Relaxed structures: Ba12Ni4SiO15

A second Si atom was put on O sites at different distances from the first, in Si-doped Ba3NiO4. All runs used one cell of 32 atoms, in which the atoms and the lattice relaxed.

Ba12Ni4SiO15 (C2), spin-polarized, relaxed in HSE06:
{"group": "C2", "cell": {"a": 13.723, "b": 7.954, "c": 12.252, "beta": 113.06}, "sites": [["Ba", "2a", 0, 0.7946, 0], ["Ba", "2b", 0, 0.297, 0.5], ["Ba", "4c", 0.0361, 0.5619, 0.7718], ["Ba", "4c", 0.0464, 0.0761, 0.2486], ["Ba", "4c", 0.2074, 0.1587, 0.9984], ["Ba", "4c", 0.2206, 0.7, 0.4813], ["Ba", "4c", 0.24, 0.942, 0.7504], ["Ni", "2a", 0, 0.3663, 0], ["Ni", "2b", 0, 0.94, 0.5], ["Ni", "4c", 0.243, 0.3731, 0.75], ["O", "2a", 0, 0.1377, 0], ["O", "4c", 0.1176, 0.4802, 0.006], ["O", "4c", 0.1222, 0.3735, 0.3704], ["O", "4c", 0.1225, 0.8699, 0.8797], ["O", "4c", 0.125, 0.9973, 0.4965], ["O", "4c", 0.1289, 0.2524, 0.75], ["O", "4c", 0.1386, 0.7561, 0.2433], ["O", "4c", 0.2463, 0.1005, 0.2311], ["Si", "2b", 0, 0.681, 0.5]]}

Ba12Ni4SiO15 (C2), spin-polarized, relaxed in PBEsol:
{"group": "C2", "cell": {"a": 13.501, "b": 7.868, "c": 12.134, "beta": 112.79}, "sites": [["Ba", "2a", 0, 0.5473, 0], ["Ba", "2b", 0, 0.0417, 0.5], ["Ba", "4c", 0.0378, 0.8107, 0.2717], ["Ba", "4c", 0.0477, 0.3261, 0.7496], ["Ba", "4c", 0.2068, 0.4101, 0.4975], ["Ba", "4c", 0.2196, 0.9551, 0.979], ["Ba", "4c", 0.2398, 0.1931, 0.2483], ["Ni", "2a", 0, 0.1877, 0], ["Ni", "2b", 0, 0.6173, 0.5], ["Ni", "4c", 0.2453, 0.6195, 0.2567], ["O", "2b", 0, 0.3875, 0.5], ["O", "4c", 0.1195, 0.7313, 0.5083], ["O", "4c", 0.122, 0.6255, 0.8679], ["O", "4c", 0.1227, 0.1194, 0.3788], ["O", "4c", 0.1254, 0.2526, 0.9963], ["O", "4c", 0.1283, 0.4987, 0.2486], ["O", "4c", 0.1365, 0.0058, 0.7417], ["O", "4c", 0.2483, 0.348, 0.7343], ["Si", "2a", 0, 0.9267, 0]]}

Ba12Ni4SiO15 (C2), spin-polarized, relaxed in r2SCAN:
{"group": "C2", "cell": {"a": 13.683, "b": 7.959, "c": 12.282, "beta": 112.89}, "sites": [["Ba", "2a", 0, 0.5466, 0], ["Ba", "2b", 0, 0.0427, 0.5], ["Ba", "4c", 0.0369, 0.8107, 0.2721], ["Ba", "4c", 0.0472, 0.3265, 0.748], ["Ba", "4c", 0.2073, 0.4101, 0.4975], ["Ba", "4c", 0.2201, 0.9528, 0.9803], ["Ba", "4c", 0.2407, 0.1929, 0.2499], ["Ni", "2a", 0, 0.1865, 0], ["Ni", "2b", 0, 0.6168, 0.5], ["Ni", "4c", 0.2428, 0.6216, 0.25], ["O", "2b", 0, 0.3892, 0.5], ["O", "4c", 0.118, 0.7305, 0.5079], ["O", "4c", 0.1228, 0.1194, 0.3799], ["O", "4c", 0.1228, 0.624, 0.8684], ["O", "4c", 0.1237, 0.2517, 0.9961], ["O", "4c", 0.129, 0.5012, 0.2506], ["O", "4c", 0.1384, 0.0056, 0.7417], ["O", "4c", 0.2463, 0.3478, 0.7308], ["Si", "2a", 0, 0.9288, 0]]}

Ba6Ni2SiO7 (P1), close pair, spin-polarized, relaxed in HSE06:
32
Lattice="-7.7883 0.0454 -0.0391 3.9347 -6.9876 -0.4447 3.9556 -1.5833 12.3201" pbc="T T T"
O -0.934 -6.504 0.609
O 1.788 -4.964 0.647
Ni -0.029 -4.947 0.944
Ba -3.412 -5.014 0.968
Ba -6.045 -2.099 1.036
O -0.85 -3.299 1.07
Ba -2.463 -0.807 1.115
O -3.85 -2.808 2.433
Ba -1.546 -3.234 3.676
Si 2.604 -6.98 3.998
Si 0.628 -0.8 4.018
Ba 2.568 -3.461 4.727
Ni 4.374 -5.939 4.783
Ba -0.476 -6.465 4.986
O -2.945 -4.321 5.444
O 0.387 -4.39 5.626
O -0.838 -6.961 7.482
Ba 1.748 -5.598 7.787
Ba -2.221 -4.404 7.785
Ni -3.861 -1.602 7.896
Ba 0.574 -1.43 7.938
O 2.898 -3.168 7.958
O -2.063 -1.578 8.205
O 3.994 -6.289 8.885
Ba 2.267 -8.078 10.387
Ba 6.207 -6.947 10.386
O 0.912 -5.563 10.39
Ni -0.005 -3.974 10.478
O -1.82 -3.994 10.673
Ba 3.265 -3.949 10.692
O 0.86 -2.378 10.7
O 3.822 -1.784 12.061

Ba6Ni2SiO7 (P1), close pair, spin-polarized, relaxed in PBEsol:
32
Lattice="-7.7227 0.0361 -0.0424 3.8938 -6.8357 -0.415 3.9269 -1.5805 12.1072" pbc="T T T"
O -0.939 -6.368 0.675
O 1.75 -4.827 0.721
Ni -0.054 -4.801 0.825
Ba -3.347 -4.896 0.988
O -0.899 -3.201 1.001
Ba -5.986 -2.062 1.025
Ba -2.433 -0.797 1.178
O -3.8 -2.731 2.438
Ba -1.425 -3.258 3.647
Si 0.662 -0.805 3.901
Si 2.59 -6.838 3.989
Ba 2.555 -3.418 4.663
Ni 4.39 -5.864 4.784
Ba -0.449 -6.487 4.892
O -2.915 -4.226 5.357
O 0.305 -4.34 5.533
O -0.879 -6.804 7.419
Ba 1.689 -5.499 7.627
Ba -2.151 -4.322 7.659
O 2.842 -3.103 7.706
Ba 0.556 -1.429 7.738
Ni -3.878 -1.572 7.832
O -2.083 -1.534 7.98
O 3.93 -6.166 8.748
Ba 2.256 -7.927 10.208
Ba 6.153 -6.831 10.217
O 0.9 -5.502 10.242
Ni 0.005 -3.928 10.372
O -1.803 -3.915 10.454
Ba 3.225 -3.906 10.49
O 0.871 -2.345 10.477
O 3.809 -1.769 11.892

Ba6Ni2SiO7 (P1), close pair, spin-polarized, relaxed in r2SCAN:
32
Lattice="-7.8108 0.0456 -0.0613 3.9449 -6.9553 -0.3901 4.0022 -1.6459 12.2271" pbc="T T T"
O -0.93 -6.469 0.691
O 1.775 -4.909 0.698
Ba -3.395 -4.97 0.975
Ni -0.034 -4.91 0.982
O -0.887 -3.28 1.028
Ba -6.051 -2.09 1.023
Ba -2.454 -0.804 1.129
O -3.85 -2.766 2.468
Ba -1.53 -3.242 3.675
Si 2.612 -6.939 4.048
Si 0.622 -0.808 3.978
Ni 4.401 -5.947 4.821
Ba 2.57 -3.452 4.764
Ba -0.473 -6.467 4.913
O -2.958 -4.32 5.414
O 0.306 -4.354 5.7
O -0.822 -6.991 7.443
Ba 1.77 -5.664 7.716
Ba -2.122 -4.437 7.722
O 2.897 -3.195 7.836
Ni -3.858 -1.66 7.762
Ba 0.606 -1.527 7.816
O -2.072 -1.627 8.097
O 4.028 -6.324 8.877
Ba 2.333 -8.107 10.335
Ba 6.267 -6.997 10.32
O 0.954 -5.623 10.363
Ni 0.053 -4.035 10.405
O -1.76 -4.035 10.56
Ba 3.319 -4.024 10.593
O 0.909 -2.44 10.607
O 3.889 -1.846 11.992

Ba6Ni2SiO7 (P1), middle pair, spin-polarized, relaxed in HSE06:
32
Lattice="-7.9911 -0.0275 -0.2819 3.9694 -6.7092 0.1468 4.3961 -2.2513 12.4541" pbc="T T T"
Ba -6.471 -1.969 0.913
O 1.526 -4.67 0.981
Ba -2.486 -0.755 1.072
O -1.367 -6.049 1.248
Ni -0.284 -4.554 1.216
Ba -3.742 -4.622 1.311
O -0.919 -2.905 1.739
O -4.355 -2.304 2.498
Ba -1.102 -6.696 3.724
Ba -0.993 -2.695 4.32
Si 2.165 -6.173 4.441
O -2.684 -4.748 4.9
Ba -4.633 -3.21 4.964
Ni 4.27 -6.349 5.17
O 1.044 -1.341 5.342
Si 0.775 -5.004 5.642
Ba -2.058 -5.165 7.558
Ba 1.032 -2.17 7.902
O -1.749 -2.355 7.969
Ni -3.588 -2.319 8.03
O -0.571 -7.479 8.109
Ba 2.109 -6.369 8.143
O 3.466 -3.863 8.15
O 4.331 -6.772 9.382
Ni 0.334 -4.591 10.739
O -1.506 -4.595 10.777
Ba 3.679 -4.513 10.765
Ba 6.607 -7.342 10.942
O 1.205 -2.981 10.853
Ba 2.599 -8.511 10.968
O 1.331 -6.101 11.039
O 4.242 -2.425 12.31

Ba6Ni2SiO7 (P1), middle pair, spin-polarized, relaxed in PBEsol:
32
Lattice="-7.8274 -0.0191 -0.2642 3.8946 -6.6467 0.144 4.287 -2.2446 12.2758" pbc="T T T"
Ba -6.342 -1.932 0.915
O 1.532 -4.57 0.989
Ba -2.462 -0.699 1.061
O -1.265 -6.043 1.179
Ba -3.593 -4.528 1.335
Ni -0.251 -4.525 1.255
O -0.986 -2.902 1.606
O -4.207 -2.241 2.535
Ba -1.077 -6.617 3.668
Ba -1.016 -2.657 4.241
Si 2.217 -6.078 4.355
O -2.661 -4.703 4.844
Ba -4.56 -3.108 4.973
Ni 4.222 -6.283 5.152
O 0.952 -1.347 5.255
Si 0.77 -4.934 5.541
Ba -2.018 -5.132 7.508
Ba 0.984 -2.208 7.822
O -1.72 -2.374 7.857
Ni -3.535 -2.335 7.875
O -0.573 -7.435 7.95
Ba 2.018 -6.325 8.026
O 3.332 -3.862 8.056
O 4.23 -6.739 9.28
O -1.517 -4.56 10.576
Ba 3.567 -4.505 10.646
Ni 0.295 -4.551 10.671
O 1.18 -2.972 10.658
Ba 2.544 -8.433 10.796
Ba 6.502 -7.294 10.776
O 1.241 -6.084 10.845
O 4.145 -2.4 12.179

Ba6Ni2SiO7 (P1), middle pair, spin-polarized, relaxed in r2SCAN:
32
Lattice="-7.9451 -0.0164 -0.2719 3.9552 -6.7231 0.1604 4.3595 -2.294 12.4223" pbc="T T T"
Ba -6.443 -1.956 0.94
O 1.535 -4.643 1.002
Ba -2.494 -0.722 1.068
O -1.298 -6.094 1.226
Ni -0.274 -4.564 1.18
Ba -3.676 -4.592 1.405
O -0.985 -2.947 1.67
O -4.298 -2.269 2.566
Ba -1.093 -6.687 3.719
Ba -1.007 -2.684 4.313
Si 2.255 -6.147 4.43
O -2.712 -4.745 4.86
Ba -4.608 -3.122 5.058
Ni 4.274 -6.334 5.187
O 0.973 -1.309 5.353
Si 0.807 -4.998 5.595
Ba -2.046 -5.232 7.566
O -1.742 -2.427 7.917
Ba 1.007 -2.254 7.932
Ni -3.563 -2.39 8.041
O -0.575 -7.584 8.054
Ba 2.082 -6.426 8.103
O 3.434 -3.935 8.154
O 4.304 -6.838 9.397
O -1.518 -4.629 10.738
Ni 0.312 -4.624 10.696
Ba 3.637 -4.592 10.78
O 1.192 -3.027 10.804
Ba 6.609 -7.395 10.933
Ba 2.574 -8.553 10.955
O 1.27 -6.15 10.995
O 4.211 -2.462 12.329

Ba6Ni2SiO7 (P1), far pair, spin-polarized, relaxed in HSE06:
32
Lattice="-7.714 -0.0415 -0.4393 3.8194 -6.8013 0.5975 4.4625 -2.8804 13.2391" pbc="T T T"
Ba -6.137 -1.745 1.02
O -1.514 -5.89 1.201
O 1.156 -4.182 1.227
Ba 0.914 -6.765 1.292
Ba -3.849 -5.01 1.681
Ni -0.692 -4.168 1.77
O -3.569 -2.283 1.992
Si -2.03 -2.498 2.591
Si 2.738 -7.528 4.207
Ba -0.493 -3.73 5.445
Ni 4.604 -7.572 5.603
O 1.693 -2.397 5.811
Ba -0.218 -7.564 5.877
O -2.246 -6.004 5.932
Ba 3.107 -4.648 6.101
O 0.857 -5.328 7.045
O -1.426 -2.822 7.874
Ni -3.222 -2.792 8.19
Ba -1.68 -5.632 8.418
Ba 1.216 -2.649 8.488
O -0.335 -8.031 8.601
Ba 2.167 -6.796 8.81
O 3.556 -4.326 8.772
O 4.36 -7.171 10.267
Ni 0.363 -4.82 11.211
O 1.291 -6.391 11.251
O 1.248 -3.222 11.285
O -1.451 -4.817 11.448
Ba 3.613 -4.788 11.508
Ba 2.546 -8.77 11.921
Ba 6.486 -7.561 11.899
O 7.849 -9.289 13.354

Ba6Ni2SiO7 (P1), far pair, spin-polarized, relaxed in PBEsol (doubtful):
32
Lattice="-7.6732 -0.0598 -0.4687 3.781 -6.7025 0.6689 4.5074 -2.9649 12.7911" pbc="T T T"
Ba -6.091 -1.682 0.969
Ba 0.871 -6.643 1.338
O -1.535 -5.66 1.268
O 1.14 -4.073 1.373
Ba -3.891 -4.913 1.712
Ni -0.715 -4.035 1.727
O -3.598 -2.176 2.051
Si -2.02 -2.494 2.498
Si 2.894 -7.555 4.269
Ba -0.493 -3.8 5.204
O 1.65 -2.41 5.497
Ni 4.617 -7.511 5.559
O -2.196 -5.988 5.623
Ba -0.134 -7.582 5.653
Ba 3.184 -4.599 5.909
O 0.921 -5.375 6.677
O -1.348 -2.921 7.697
Ni -3.198 -2.862 7.78
Ba -1.638 -5.596 8.179
Ba 1.253 -2.755 8.206
O -0.321 -7.976 8.313
Ba 2.19 -6.863 8.479
O 3.582 -4.425 8.479
O 4.353 -7.198 10.003
O 1.308 -6.462 10.936
Ni 0.416 -4.885 10.938
O 1.286 -3.277 10.906
O -1.417 -4.889 11.017
Ba 3.605 -4.884 11.171
Ba 2.551 -8.808 11.483
Ba 6.535 -7.569 11.515
O 7.841 -9.275 13.063

Ba6Ni2SiO7 (P1), far pair, spin-polarized, relaxed in r2SCAN:
32
Lattice="-7.7496 -0.031 -0.4491 3.8448 -6.7989 0.6359 4.5177 -2.9606 13.0027" pbc="T T T"
Ba -6.15 -1.721 1.077
O 1.129 -4.165 1.241
O -1.508 -5.857 1.273
Ba 0.922 -6.756 1.351
Ba -3.858 -4.99 1.724
Ni -0.723 -4.126 1.686
O -3.581 -2.218 2.101
Si -1.977 -2.505 2.514
Si 2.851 -7.576 4.286
Ba -0.493 -3.785 5.267
Ni 4.664 -7.556 5.596
O 1.66 -2.42 5.596
Ba -0.154 -7.61 5.703
O -2.239 -5.983 5.738
Ba 3.146 -4.644 5.972
O 0.859 -5.345 6.915
O -1.43 -2.881 7.817
Ni -3.234 -2.851 8.039
Ba -1.649 -5.659 8.284
Ba 1.232 -2.743 8.324
O -0.312 -8.1 8.411
Ba 2.214 -6.863 8.62
O 3.59 -4.398 8.617
O 4.403 -7.243 10.12
Ni 0.405 -4.893 11.021
O 1.319 -6.462 11.104
O 1.286 -3.298 11.088
O -1.408 -4.886 11.216
Ba 3.652 -4.909 11.395
Ba 2.588 -8.857 11.704
Ba 6.572 -7.647 11.713
O 7.931 -9.365 13.199
